Relaxed structures: Hf2NS

In Hf2NS, every S atom was replaced by Se or Te. Each began in the structure of Hf2NS, and the atoms and the lattice relaxed within its symmetry.

Hf2NSe (Pmm2), held on the lattice of Hf2NS, relaxed in PBE (Quantum ESPRESSO):
{"group": "Pmm2", "cell": {"a": 3.129, "b": 3.249, "c": 5.811}, "sites": [["Hf", "1a", 0, 0, 0.6264], ["Hf", "1b", 0, 0.5, 0.2135], ["N", "1d", 0.5, 0.5, 0.5054], ["Se", "1c", 0.5, 0, 0.988]]}
